Relaxed structures: CO2

In CO2, every O atom was replaced by S or Se. Each began in the structure of CO2, and the atoms and the lattice relaxed within its symmetry.

CO2 (P42/mnm), relaxed in optB86b-vdW (VASP):
{"group": "P4_2/mnm", "cell": {"a": 4.234, "c": 4.694}, "sites": [["C", "2a", 0, 0, 0], ["O", "4f", 0.1962, 0.1962, 0]]}

CO2 (P42/mnm), relaxed in r2SCAN+rVV10 (VASP):
{"group": "P4_2/mnm", "cell": {"a": 4.133, "c": 4.597}, "sites": [["C", "2a", 0, 0, 0], ["O", "4f", 0.1997, 0.1997, 0]]}

CO2 (P42/mnm), relaxed in vdW-DF2 (SIESTA):
{"group": "P4_2/mnm", "cell": {"a": 4.225, "c": 4.614}, "sites": [["C", "2a", 0, 0, 0], ["O", "4f", 0.1998, 0.1998, 0]]}

CS2 (P42/mnm), relaxed in HSE06+D3 (VASP):
{"group": "P4_2/mnm", "cell": {"a": 5.441, "c": 6.283}, "sites": [["C", "2a", 0, 0, 0], ["S", "4f", 0.2003, 0.2003, 0]]}

CS2 (P42/mnm), relaxed in rVV10 (our DFT code):
{"group": "P4_2/mnm", "cell": {"a": 5.188, "c": 5.749}, "sites": [["C", "2a", 0, 0, 0], ["S", "4f", 0.213, 0.213, 0]]}

CS2 (P42/mnm), relaxed in optB86b-vdW (VASP):
{"group": "P4_2/mnm", "cell": {"a": 5.168, "c": 5.84}, "sites": [["C", "2a", 0, 0, 0], ["S", "4f", 0.213, 0.213, 0]]}

CS2 (P42/mnm), relaxed in r2SCAN+rVV10 (VASP):
{"group": "P4_2/mnm", "cell": {"a": 5.21, "c": 5.776}, "sites": [["C", "2a", 0, 0, 0], ["S", "4f", 0.21, 0.21, 0]]}

CS2 (P42/mnm), relaxed in vdW-DF2 (SIESTA):
{"group": "P4_2/mnm", "cell": {"a": 5.365, "c": 5.745}, "sites": [["C", "2a", 0, 0, 0], ["S", "4f", 0.2106, 0.2106, 0]]}

CSe2 (P42/mnm), relaxed in HSE06+D3 (VASP):
{"group": "P4_2/mnm", "cell": {"a": 5.77, "c": 6.401}, "sites": [["C", "2a", 0, 0, 0], ["Se", "4f", 0.2066, 0.2066, 0]]}

CSe2 (P42/mnm), relaxed in optB86b-vdW (VASP):
{"group": "P4_2/mnm", "cell": {"a": 5.505, "c": 5.886}, "sites": [["C", "2a", 0, 0, 0], ["Se", "4f", 0.2194, 0.2194, 0]]}

CSe2 (P42/mnm), relaxed in r2SCAN+rVV10 (VASP):
{"group": "P4_2/mnm", "cell": {"a": 5.552, "c": 5.85}, "sites": [["C", "2a", 0, 0, 0], ["Se", "4f", 0.2157, 0.2157, 0]]}
